Relaxed structures: Hg3Zn5S4Te4

In Hg3Zn5S4Te4, one Te atom in 8 (site 4 of 4) was replaced by Cl or Sb. All runs used one cell of 32 atoms, in which the atoms and the lattice relaxed.

Hg3Zn5S4Te4 (Pm), relaxed in SOGGA (VASP):
{"group": "Pm", "cell": {"a": 7.21, "b": 4.14, "c": 13.776, "beta": 99.87}, "sites": [["Hg", "1a", 0.2537, 0, 0.7669], ["Hg", "1a", 0.5055, 0, 0.4859], ["Hg", "1b", 0.4992, 0.5, 0.0099], ["S", "1a", 0.7084, 0, 0.0606], ["S", "1a", 0.9286, 0, 0.8298], ["S", "1b", 0.1618, 0.5, 0.0511], ["S", "1b", 0.4595, 0.5, 0.8231], ["Te", "1a", 0.1791, 0, 0.5638], ["Te", "1a", 0.4297, 0, 0.2846], ["Te", "1b", 0.7062, 0.5, 0.5862], ["Te", "1b", 0.9348, 0.5, 0.3065], ["Zn", "1a", 0.754, 0, 0.2289], ["Zn", "1a", 0.9966, 0, 0.0009], ["Zn", "1b", 0.2292, 0.5, 0.2217], ["Zn", "1b", 0.7633, 0.5, 0.782], ["Zn", "1b", 0.9905, 0.5, 0.4983]]}

Hg3Zn5S4Te4 (Pm), relaxed in r2SCAN+SOC (our DFT code):
{"group": "Pm", "cell": {"a": 7.285, "b": 4.186, "c": 13.905, "beta": 99.89}, "sites": [["Hg", "1a", 0.2542, 0, 0.7667], ["Hg", "1a", 0.5064, 0, 0.4858], ["Hg", "1b", 0.4989, 0.5, 0.0096], ["S", "1a", 0.7084, 0, 0.061], ["S", "1a", 0.928, 0, 0.8299], ["S", "1b", 0.1617, 0.5, 0.0514], ["S", "1b", 0.4599, 0.5, 0.8234], ["Te", "1a", 0.1804, 0, 0.5641], ["Te", "1a", 0.429, 0, 0.2848], ["Te", "1b", 0.7062, 0.5, 0.5852], ["Te", "1b", 0.9343, 0.5, 0.3062], ["Zn", "1a", 0.7533, 0, 0.2291], ["Zn", "1a", 0.9956, 0, 0.0005], ["Zn", "1b", 0.2291, 0.5, 0.2218], ["Zn", "1b", 0.7624, 0.5, 0.7815], ["Zn", "1b", 0.9922, 0.5, 0.4987]]}

Hg3Zn5S4Te4 (Pm), relaxed in HSE06 (our DFT code):
{"group": "Pm", "cell": {"a": 7.306, "b": 4.214, "c": 13.959, "beta": 99.95}, "sites": [["Hg", "1a", 0.5001, 0, 0.0081], ["Hg", "1b", 0.2533, 0.5, 0.7654], ["Hg", "1b", 0.5063, 0.5, 0.4884], ["S", "1a", 0.1647, 0, 0.0519], ["S", "1a", 0.4574, 0, 0.8227], ["S", "1b", 0.7062, 0.5, 0.0606], ["S", "1b", 0.929, 0.5, 0.8297], ["Te", "1a", 0.7058, 0, 0.5844], ["Te", "1a", 0.9344, 0, 0.3057], ["Te", "1b", 0.1792, 0.5, 0.5641], ["Te", "1b", 0.4296, 0.5, 0.2872], ["Zn", "1a", 0.2317, 0, 0.223], ["Zn", "1a", 0.7615, 0, 0.7799], ["Zn", "1a", 0.9923, 0, 0.4985], ["Zn", "1b", 0.7524, 0.5, 0.2296], ["Zn", "1b", 0.9962, 0.5, 0.0006]]}

Cl substituting for Te (site 4 of 4) in Hg3Zn5S4Te4 (Pm), 1 in 8, relaxed in r2SCAN (our DFT code):
32
Lattice="0 -8.3566 0 -7.3031 -4.1783 0.0316 2.495 4.1783 -13.8989" pbc="T T T"
Hg -1.221 -6.267 -13.803
Hg -1.158 -2.089 -13.735
S -3.783 -6.267 -13.168
S -3.769 -2.089 -13.193
S 0.256 -4.207 -13.052
S 0.256 0.029 -13.052
Zn -3.67 -6.267 -10.859
Zn -3.582 -2.089 -10.916
Zn 0.161 -4.139 -10.793
Zn 0.161 -0.039 -10.793
Cl 1.347 2.089 -10.037
Te -2.339 -4.197 -9.943
Te -2.339 0.019 -9.943
Te 1.311 -2.089 -9.635
Hg -2.306 -4.076 -7.171
Hg -2.306 -0.103 -7.171
Zn 1.165 -2.089 -6.97
Zn 1.066 -6.267 -6.321
Te -4.884 -8.339 -6.053
Te -4.884 -4.196 -6.053
Te -1.348 -6.267 -5.669
Te -1.072 -2.089 -5.704
Hg -4.892 -8.337 -3.178
Hg -4.892 -4.198 -3.178
Zn -1.238 -6.267 -2.943
Zn -1.213 -2.089 -2.943
S -3.507 -2.089 -2.47
S -3.519 -6.267 -2.399
S -0.134 -4.182 -2.351
S -0.134 0.004 -2.351
Zn -0.031 -8.351 -0.011
Zn -0.031 -4.184 -0.011

Cl substituting for Te (site 4 of 4) in Hg3Zn5S4Te4 (Pm), 1 in 8, relaxed in PBEsol (our DFT code):
32
Lattice="0 -8.2886 0 -7.2267 -4.1443 0.0373 2.48 4.1443 -13.8177" pbc="T T T"
Hg -1.184 -6.216 -13.724
Hg -1.136 -2.072 -13.655
S -3.713 -6.216 -13.089
S -3.704 -2.072 -13.119
S 0.256 -4.168 -12.991
S 0.256 0.024 -12.991
Zn -3.613 -6.216 -10.79
Zn -3.535 -2.072 -10.847
Zn 0.175 -4.114 -10.735
Zn 0.175 -0.03 -10.735
Cl 1.346 2.072 -10.003
Te -2.3 -4.162 -9.873
Te -2.3 0.018 -9.873
Te 1.312 -2.072 -9.58
Hg -2.279 -4.03 -7.123
Hg -2.279 -0.115 -7.123
Zn 1.166 -2.072 -6.942
Zn 1.028 -6.216 -6.248
Te -4.827 -8.272 -5.999
Te -4.827 -4.161 -5.999
Te -1.043 -2.072 -5.654
Te -1.38 -6.216 -5.614
Hg -4.846 -8.27 -3.159
Hg -4.846 -4.163 -3.159
Zn -1.224 -6.216 -2.921
Zn -1.2 -2.072 -2.927
S -3.485 -2.072 -2.454
S -3.499 -6.216 -2.379
S -0.122 -4.148 -2.343
S -0.122 0.004 -2.343
Zn -0.018 -8.28 -0.012
Zn -0.018 -4.153 -0.012

Cl substituting for Te (site 4 of 4) in Hg3Zn5S4Te4 (Pm), 1 in 8, relaxed in SOGGA (VASP):
32
Lattice="0 -8.2539 0 -7.1955 -4.1269 0.0475 2.4889 4.1269 -13.7761" pbc="T T T"
Hg -1.163 -6.19 -13.676
Hg -1.114 -2.063 -13.593
S -3.67 -2.063 -13.078
S -3.679 -6.19 -13.043
S 0.278 -4.152 -12.952
S 0.278 0.025 -12.952
Zn -3.577 -6.19 -10.75
Zn -3.5 -2.063 -10.812
Zn 0.207 -4.101 -10.701
Zn 0.207 -0.026 -10.701
Cl 1.369 2.063 -9.967
Te -2.262 -4.144 -9.844
Te -2.262 0.017 -9.844
Te 1.331 -2.063 -9.543
Hg -2.251 -3.992 -7.104
Hg -2.251 -0.135 -7.104
Zn 1.189 -2.063 -6.915
Zn 0.982 -6.19 -6.207
Te -4.797 -8.258 -5.982
Te -4.797 -4.123 -5.982
Te -1.421 -6.19 -5.579
Te -1.008 -2.063 -5.617
Hg -4.827 -8.232 -3.157
Hg -4.827 -4.149 -3.157
Zn -1.226 -6.19 -2.901
Zn -1.199 -2.063 -2.907
S -3.492 -6.19 -2.357
S -3.476 -2.063 -2.441
S -0.121 -4.132 -2.339
S -0.121 0.005 -2.339
Zn -0.015 -8.244 -0.016
Zn -0.015 -4.136 -0.016

Cl substituting for Te (site 4 of 4) in Hg3Zn5S4Te4 (Pm), 1 in 8, relaxed in r2SCAN+SOC (our DFT code):
32
Lattice="0 -8.3512 0 -7.2909 -4.1756 0.0311 2.49 4.1756 -13.8747" pbc="T T T"
Hg -1.216 -6.263 -13.781
Hg -1.157 -2.088 -13.715
S -3.757 -2.088 -13.171
S -3.769 -6.263 -13.148
S 0.248 -4.203 -13.037
S 0.248 0.028 -13.037
Zn -3.577 -2.088 -10.893
Zn -3.661 -6.263 -10.841
Zn 0.155 -4.139 -10.777
Zn 0.155 -0.037 -10.777
Cl 1.34 2.088 -10.017
Te -2.338 -4.194 -9.914
Te -2.338 0.019 -9.914
Te 1.307 -2.088 -9.623
Hg -2.308 -4.079 -7.15
Hg -2.308 -0.096 -7.15
Zn 1.162 -2.088 -6.963
Zn 1.078 -6.263 -6.317
Te -4.873 -8.328 -6.032
Te -4.873 -4.199 -6.032
Te -1.337 -6.263 -5.668
Te -1.077 -2.088 -5.702
Hg -4.882 -8.333 -3.166
Hg -4.882 -4.194 -3.166
Zn -1.235 -6.263 -2.94
Zn -1.212 -2.088 -2.944
S -3.509 -2.088 -2.465
S -3.519 -6.263 -2.395
S -0.129 -4.179 -2.353
S -0.129 0.003 -2.353
Zn -0.028 -8.346 -0.012
Zn -0.028 -4.18 -0.012

Cl substituting for Te (site 4 of 4) in Hg3Zn5S4Te4 (Pm), 1 in 8, relaxed in HSE06 (our DFT code):
32
Lattice="0 -8.407 0 -7.318 -4.2035 0.0252 2.4876 4.2035 -13.9623" pbc="T T T"
Hg -1.204 -6.305 -13.891
Hg -1.154 -2.102 -13.829
S -3.764 -6.305 -13.232
S -3.758 -2.102 -13.246
S 0.223 -4.229 -13.118
S 0.223 0.025 -13.118
Zn -3.591 -2.102 -10.955
Zn -3.667 -6.305 -10.91
Zn 0.131 -4.167 -10.842
Zn 0.131 -0.037 -10.842
Cl 1.33 2.102 -10.088
Te -2.362 -4.221 -9.948
Te -2.362 0.017 -9.948
Te 1.302 -2.102 -9.701
Hg -2.35 -4.12 -7.167
Hg -2.35 -0.084 -7.167
Zn 1.153 -2.102 -7.03
Zn 1.092 -6.305 -6.383
Te -4.914 -8.372 -6.063
Te -4.914 -4.238 -6.063
Te -1.101 -2.102 -5.772
Te -1.335 -6.305 -5.727
Hg -4.894 -8.386 -3.183
Hg -4.894 -4.225 -3.183
Zn -1.24 -6.305 -2.975
Zn -1.217 -2.102 -2.983
S -3.536 -2.102 -2.484
S -3.542 -6.305 -2.417
S -0.12 -4.206 -2.371
S -0.12 0.002 -2.371
Zn -0.022 -8.403 -0.011
Zn -0.022 -4.208 -0.011

Sb substituting for Te (site 4 of 4) in Hg3Zn5S4Te4 (Pm), 1 in 8, relaxed in r2SCAN (our DFT code):
32
Lattice="0 -8.2514 0 -7.3287 -4.1257 -0.0446 2.3582 4.1257 -13.7839" pbc="T T T"
Zn 2.329 -4.125 -13.774
Zn 2.329 -0.001 -13.774
Hg -1.332 -6.189 -13.68
Hg -1.37 -2.063 -13.674
S -3.898 -6.189 -13.092
S -3.903 -2.063 -13.105
S 0.088 -4.112 -12.958
S 0.088 -0.013 -12.958
Zn -3.901 -2.063 -10.752
Zn -3.817 -6.189 -10.747
Zn 0.018 -4.19 -10.66
Zn 0.018 0.064 -10.66
Te -2.485 -4.109 -9.891
Te -2.485 -0.016 -9.891
Te 1.146 -2.063 -9.563
Sb 1.162 2.063 -9.521
Hg -2.427 -4.14 -7.137
Hg -2.427 0.015 -7.137
Zn 1.088 -6.189 -6.97
Zn 1.115 -2.063 -6.918
Te -4.988 -8.263 -6.035
Te -4.988 -4.114 -6.035
Te -1.171 -6.189 -5.702
Te -1.177 -2.063 -5.724
Hg -4.899 -8.241 -3.265
Hg -4.899 -4.136 -3.265
Zn -1.214 -6.189 -3.005
Zn -1.214 -2.063 -3.012
S -3.519 -2.063 -2.453
S -3.514 -6.189 -2.445
S -0.113 -4.125 -2.334
S -0.113 -0.001 -2.334

Sb substituting for Te (site 4 of 4) in Hg3Zn5S4Te4 (Pm), 1 in 8, relaxed in PBEsol (our DFT code):
32
Lattice="0 -8.1671 0 -7.2708 -4.0836 -0.0476 2.3335 4.0836 -13.7025" pbc="T T T"
Zn 2.315 -4.083 -13.688
Zn 2.315 0 -13.688
Hg -1.322 -6.125 -13.607
Hg -1.35 -2.042 -13.604
S -3.859 -6.125 -13.019
S -3.862 -2.042 -13.035
S 0.081 -4.072 -12.892
S 0.081 -0.012 -12.892
Zn -3.782 -6.125 -10.688
Zn -3.862 -2.042 -10.701
Zn 0.013 -4.148 -10.608
Zn 0.013 0.064 -10.608
Te -2.461 -4.065 -9.823
Te -2.461 -0.019 -9.823
Te 1.137 -2.042 -9.515
Sb 1.16 2.042 -9.467
Hg -2.437 -4.094 -7.085
Hg -2.437 0.011 -7.085
Zn 1.068 -6.125 -6.932
Zn 1.1 -2.042 -6.896
Te -4.963 -8.18 -5.989
Te -4.963 -4.071 -5.989
Te -1.171 -6.125 -5.67
Te -1.17 -2.042 -5.691
Hg -4.873 -8.158 -3.227
Hg -4.873 -4.093 -3.227
Zn -1.206 -6.125 -2.99
Zn -1.205 -2.042 -2.997
S -3.496 -6.125 -2.439
S -3.501 -2.042 -2.445
S -0.107 -4.083 -2.323
S -0.107 0 -2.323

Sb substituting for Te (site 4 of 4) in Hg3Zn5S4Te4 (Pm), 1 in 8, relaxed in SOGGA (VASP):
32
Lattice="0 -8.1299 0 -7.2445 -4.0649 -0.0478 2.3243 4.0649 -13.6662" pbc="T T T"
Zn 2.308 -4.064 -13.654
Zn 2.308 -0.001 -13.654
Hg -1.323 -6.097 -13.565
Hg -1.351 -2.032 -13.562
S -3.848 -6.097 -12.987
S -3.851 -2.032 -13.002
S 0.082 -4.053 -12.863
S 0.082 -0.012 -12.863
Zn -3.773 -6.097 -10.661
Zn -3.849 -2.032 -10.676
Zn 0.019 -4.132 -10.587
Zn 0.019 0.067 -10.587
Te -2.448 -4.046 -9.803
Te -2.448 -0.019 -9.803
Te 1.13 -2.032 -9.487
Sb 1.158 2.032 -9.43
Hg -2.427 -4.073 -7.075
Hg -2.427 0.008 -7.075
Zn 1.054 -6.097 -6.903
Zn 1.09 -2.032 -6.879
Te -4.944 -8.142 -5.973
Te -4.944 -4.053 -5.973
Te -1.169 -2.032 -5.669
Te -1.178 -6.097 -5.647
Hg -4.854 -8.12 -3.221
Hg -4.854 -4.075 -3.221
Zn -1.2 -6.097 -2.976
Zn -1.2 -2.032 -2.984
S -3.483 -6.097 -2.428
S -3.488 -2.032 -2.436
S -0.103 -4.065 -2.319
S -0.103 0 -2.319

Sb substituting for Te (site 4 of 4) in Hg3Zn5S4Te4 (Pm), 1 in 8, relaxed in r2SCAN+SOC (our DFT code):
32
Lattice="0 -8.2468 0 -7.3116 -4.1234 -0.0413 2.3588 4.1234 -13.7715" pbc="T T T"
Zn 2.333 -4.124 -13.762
Zn 2.333 0 -13.762
Hg -1.319 -6.185 -13.668
Hg -1.355 -2.062 -13.66
S -3.875 -6.185 -13.082
S -3.879 -2.062 -13.092
S 0.089 -4.111 -12.952
S 0.089 -0.013 -12.952
Zn -3.8 -6.185 -10.737
Zn 0.02 -4.191 -10.651
Zn -3.883 -2.062 -10.74
Zn 0.02 0.068 -10.651
Te -2.474 -4.108 -9.875
Te -2.474 -0.016 -9.875
Te 1.147 -2.062 -9.56
Sb 1.169 2.062 -9.517
Hg -2.424 -4.139 -7.127
Hg -2.424 0.016 -7.127
Zn 1.097 -6.185 -6.969
Zn 1.122 -2.062 -6.919
Te -4.972 -8.258 -6.014
Te -4.972 -4.112 -6.014
Te -1.168 -6.185 -5.703
Te -1.175 -2.062 -5.727
Hg -4.889 -8.236 -3.245
Hg -4.889 -4.134 -3.245
Zn -1.213 -6.185 -3.003
Zn -1.213 -2.062 -3.011
S -3.514 -6.185 -2.439
S -3.519 -2.062 -2.448
S -0.109 -4.123 -2.335
S -0.109 -0.001 -2.335

Sb substituting for Te (site 4 of 4) in Hg3Zn5S4Te4 (Pm), 1 in 8, relaxed in HSE06 (our DFT code):
32
Lattice="0 -8.3705 0 -7.2706 -4.1852 -0.0093 2.4063 4.1852 -13.856" pbc="T T T"
Zn 2.382 -4.182 -13.851
Zn 2.382 -0.003 -13.851
Hg -1.239 -6.278 -13.75
Hg -1.257 -2.093 -13.761
S -3.787 -2.093 -13.155
S -3.787 -6.278 -13.125
S 0.122 -4.173 -13.03
S 0.122 -0.012 -13.03
Zn -3.709 -6.278 -10.767
Zn -3.787 -2.093 -10.803
Zn 0.084 -4.225 -10.71
Zn 0.084 0.04 -10.71
Te -2.421 -4.17 -9.859
Te -2.421 -0.015 -9.859
Te 1.189 -2.093 -9.618
Sb 1.186 2.093 -9.587
Hg -2.382 -4.195 -7.096
Hg -2.382 0.01 -7.096
Zn 1.133 -6.278 -7.022
Zn 1.156 -2.093 -6.964
Te -4.934 -8.382 -6.02
Te -4.934 -4.174 -6.02
Te -1.141 -2.093 -5.758
Te -1.134 -6.278 -5.745
Hg -4.853 -8.366 -3.248
Hg -4.853 -4.19 -3.248
Zn -1.197 -6.278 -3.042
Zn -1.196 -2.093 -3.045
S -3.511 -6.278 -2.457
S -3.513 -2.093 -2.451
S -0.099 -4.186 -2.353
S -0.099 0.001 -2.353
